Ge5Si7C4 (Pm)

The starting structure is that of Si (Fd-3m), with 5/16 of the Si replaced by Ge and 1/4 of the Si replaced by C in one ordered arrangement.

Structure relaxed by r2SCAN in the program VASP. Relaxed separately: PBEsol (GPAW) and the machine-learned potential MACE-MPA-0.

Computing times, on virtual CPUs of a shared Intel Xeon server
Method | k-points | One run
r2SCAN (VASP) | 5×10×4 | not given
r2SCAN (GPAW) | 5×10×4 | 3.8 min on 8 CPUs
PBEsol (GPAW) | 5×10×4 | 2.1 min on 8 CPUs
HSE06 (VASP) | 6×10×4 | not given
MACE-MPA-0 | n/a | under 1 s on 1 CPU
One run is the wall time to compute the 16-atom cell from scratch, at fixed geometry with those k-points, plus any analysis of its bands, orbitals and charges, which differs between methods. HSE06 (VASP) takes its exact exchange from every second k-point along each axis.

The formation energy's elemental references include diamond-cubic C. The density of states is a broadened average over interpolated bands, and can be 20% or more from the value at the Fermi level itself.

The crystal is monoclinic (Pm). Its primitive cell in extended XYZ format, in Å:
16
Lattice="-2.3609 0 -6.694 0 -3.5135 0 -8.2334 0 6.6884" pbc="T T T"
C -3.302 0 -2.579
C -1.791 -1.757 -5.01
C -8.649 0 -0.748
C -8.759 -1.757 5.006
Si -4.956 0 -3.544
Si -5.675 -1.757 2.01
Si -6.37 -1.757 -3.163
Si -4.022 0 -0.804
Si -2.377 0 0.834
Si -5.373 -1.757 -0.228
Si -7.793 0 4.788
Ge -9.033 0 1.225
Ge -7.049 0 2.559
Ge -0.985 -1.757 0.346
Ge -7.578 -1.757 -1.116
Ge -2.224 -1.757 -2.966

Property | r2SCAN | PBEsol | MACE-MPA-0
Formation energy (eV/atom) | 0.322 | 0.331 | 0.307
Volume per atom (Å³) | 15.57 | 15.47 | 15.65
Bulk modulus (GPa) | n/a | n/a | 120
Density of states within 0.4 eV of E_F (states/eV per atom) | 0.06 | 0.12 | n/a

It has no band gap in r2SCAN, and the states at the Fermi level are mainly Si p and Ge p.

At 0 K, MACE-MPA-0 finds no imaginary vibration in a supercell of 64 atoms. In r2SCAN it is unstable against its elements.